Relaxed structures: In4Al3AsSb6

One point defect at a time was put into In4Al3AsSb6: In vacancy (site 2 of 4); In vacancy (site 3 of 4); As interstitial. The perfect cell has 42 atoms. Its lattice was held, and the atoms relaxed.

In4Al3AsSb6 (Cm), relaxed in PBEsol:
{"group": "Cm", "cell": {"a": 19.333, "b": 4.449, "c": 10.899, "beta": 111.76}, "sites": [["Al", "2a", 0.0755, 0.5, 0.7137], ["Al", "2a", 0.3658, 0.5, 0.5767], ["Al", "2a", 0.4974, 0.5, 0.99], ["As", "2a", 0.1332, 0, 0.6836], ["In", "2a", 0.1455, 0, 0.4488], ["In", "2a", 0.2087, 0.5, 0.1478], ["In", "2a", 0.276, 0, 0.8424], ["In", "2a", 0.43, 0, 0.281], ["Sb", "2a", 0.0054, 0, 0.2395], ["Sb", "2a", 0.0646, 0.5, 0.9521], ["Sb", "2a", 0.2237, 0.5, 0.4139], ["Sb", "2a", 0.2825, 0, 0.1035], ["Sb", "2a", 0.3573, 0.5, 0.8147], ["Sb", "2a", 0.4343, 0, 0.5423]]}

A neutral In vacancy (site 2 of 4) in In4Al3AsSb6 (Cm), 42-atom cell, relaxed in PBEsol:
41
Lattice="-4.055 0 10.1168 -9.6663 -6.674 -0.0144 9.6663 -6.674 0.0144" pbc="T T T"
Al 0.044 -8.884 0.004
Al 0.044 -4.464 0.004
Al -9.674 -6.674 0.054
Sb -1.481 -11.125 0.402
Sb -1.481 -2.223 0.402
Sb -1.403 -6.674 0.542
In 3.706 -6.674 1.368
In -5.999 -8.922 1.628
In -5.999 -4.426 1.628
Sb 1.974 -8.856 1.891
Sb -7.677 -6.674 1.87
Sb 1.974 -4.492 1.891
Al -2.598 -11.109 2.87
Al -2.598 -2.239 2.87
Al -2.547 -6.674 3.015
As 5.788 -6.674 3.095
As -3.854 -8.893 3.234
As -3.854 -4.455 3.234
Al -8.772 -6.674 4.301
Al 0.864 -8.831 4.353
Al 0.864 -4.517 4.353
Sb -0.568 -11.108 4.643
Sb -0.568 -2.24 4.643
Sb -0.65 -6.674 4.973
In 4.598 -6.674 5.505
In -4.905 -8.866 5.7
In -4.905 -4.482 5.7
Sb 3.003 -8.931 5.983
Sb -6.661 -6.674 5.962
Sb 3.003 -4.417 5.983
In -1.598 -11.024 7.289
In -1.598 -2.324 7.289
Sb -2.864 -8.493 7.687
Sb 6.476 -6.674 7.657
Sb -2.864 -4.855 7.687
In 2.01 -8.74 8.631
Sb -0.004 -6.674 8.618
In 2.01 -4.608 8.631
In -7.468 -6.674 8.662
Sb -9.121 -8.921 9.082
Sb -9.121 -4.427 9.082

A neutral In vacancy (site 3 of 4) in In4Al3AsSb6 (Cm), 42-atom cell, relaxed in PBEsol:
41
Lattice="-4.055 0 10.1168 -9.6663 -6.674 -0.0144 9.6663 -6.674 0.0144" pbc="T T T"
Al -9.64 -6.674 0.042
Al 0.056 -8.877 0.143
Al 0.056 -4.471 0.143
Sb -1.426 -11.123 0.476
Sb -1.465 -6.674 0.511
Sb -1.426 -2.225 0.476
In -6.03 -9.043 1.6
In -6.03 -4.305 1.6
Sb 2.182 -8.495 1.77
Sb -7.626 -6.674 1.834
Sb 2.182 -4.853 1.77
Al -2.655 -11.22 2.889
Al -2.67 -6.674 2.939
Al -2.655 -2.128 2.889
As 5.614 -6.674 2.958
As -3.884 -8.949 3.202
As -3.884 -4.399 3.202
Al 0.942 -8.842 4.17
Al -8.773 -6.674 4.242
Al 0.942 -4.506 4.17
Sb -0.545 -11.094 4.572
Sb -0.545 -2.254 4.572
Sb -0.586 -6.674 4.664
In 4.659 -6.674 5.431
In -5.062 -8.946 5.599
In -5.062 -4.402 5.599
Sb -6.696 -6.674 5.938
Sb 2.92 -8.833 5.978
Sb 2.92 -4.515 5.978
In -1.537 -11.099 7.226
In -1.537 -2.249 7.226
In -1.396 -6.674 7.413
Sb 6.489 -6.674 7.626
Sb -3.166 -8.859 7.701
Sb -3.166 -4.489 7.701
In -7.503 -6.674 8.633
In 2.079 -8.754 8.701
In 2.079 -4.594 8.701
Sb -9.111 -8.937 9.074
Sb -9.111 -4.411 9.074
Sb 0.346 -6.674 9.652

A neutral As interstitial in In4Al3AsSb6 (Cm), 42-atom cell, spin-polarized, relaxed in PBEsol:
43
Lattice="-4.055 0 10.1168 -9.6663 -6.674 -0.0144 9.6663 -6.674 0.0144" pbc="T T T"
Al 0.148 -13.195 0.017
Al -0.114 -8.771 0.065
Al -0.044 -4.412 0.258
Sb -1.433 -11.067 0.45
Sb -1.283 -2.032 0.391
Sb -1.591 -6.6 0.609
In -6.176 -4.285 1.458
In -6.033 -8.883 1.573
In 3.676 -6.614 1.578
Sb 1.883 -8.747 1.828
Sb -7.641 -6.615 1.909
Sb 1.974 -4.427 1.969
As -3.654 -3.997 2.012
Al -2.669 -1.887 2.682
Al -2.636 -11.099 2.844
Al -2.557 -7.032 3.114
As -3.963 -9.047 3.229
As 5.744 -6.504 3.218
As -3.098 -4.913 4.149
Al 1.056 -9.022 4.323
Al -8.871 -6.777 4.282
Al 0.783 -4.514 4.33
Sb -0.542 -11.145 4.496
Sb -0.742 -2.299 4.552
Sb -0.414 -6.879 4.716
In -5.115 -8.948 5.617
In 4.614 -6.657 5.613
In -5.081 -4.695 5.802
Sb 3.127 -9.008 5.939
Sb -6.866 -6.799 6.024
Sb 2.882 -4.487 5.97
In -1.548 -11.03 7.078
In -1.649 -2.279 7.226
In -1.532 -6.672 7.287
Sb -3.103 -13.267 7.616
Sb -3.22 -8.87 7.683
Sb -3.21 -4.513 7.887
In 2.272 -8.934 8.623
In -7.622 -6.667 8.73
In 2.153 -4.461 8.658
Sb -9.197 -4.38 8.949
Sb -9.196 -8.943 9.047
Sb 0.596 -6.731 9.084
